Computed properties of Zr3TiO6Te2 (Pm)

Zr3TiO6Te2 was derived from Zr3TiO6Se2 (Pm; itself made from ZrO2 by substitution) by replacing Se by Te.

r2SCAN: meta-GGA DFT (VASP), gave the structure
PBE: plane-wave DFT (VASP), relaxed for itself
PBEsol: plane-wave DFT (GPAW), at the r2SCAN geometry

Computing times, on virtual CPUs of a shared server
Method | k-points | One run
r2SCAN (VASP) | 6×9×4 | not given
r2SCAN (GPAW) | 6×9×4 | 10 min on 8 CPUs
PBE (VASP) | 6×9×4 | not given
PBEsol (GPAW) | 6×9×4 | 6.1 min on 8 CPUs
rSCAN (VASP) | 6×9×4 | not given
One run is the wall time to compute the 12-atom cell from scratch, at fixed geometry with those k-points, plus any analysis of its bands, orbitals and charges, which differs between methods.

A machine-learned potential finds that this structure, once disturbed, distorts and gains at least 20 meV per atom. Spin-orbit coupling is left out of the properties listed below, though the crystal holds Te.

The crystal is monoclinic (Pm). Its primitive cell in POSCAR format:
Zr3TiO6Te2
1.0
6.137 0 0.276
0 3.6223 0
0.4184 0 9.1188
O Ti Te Zr
6 1 2 3
Direct
0.7025 0 0.6353
0.424 0 0.8487
0.3549 0.5 0.0983
0.5521 0 0.2788
0.0934 0 0.2541
0.7062 0.5 0.4133
0.4491 0.5 0.2927
0.8837 0.5 0.948
0.1916 0.5 0.551
0.2152 0 0.0373
0.5749 0.5 0.7314
0.8524 0 0.4111

Property | r2SCAN | PBE | PBEsol
Band gap (eV) | 0.22 | 0.03 | 0.04
Formation energy (eV/atom) | −2.798 | −2.525 | n/a
Volume per atom (Å³) | 16.86 | 17.26 | n/a

The machine-learned potential SevenNet-l3i5 has no result, as it relaxes the crystal to another structure.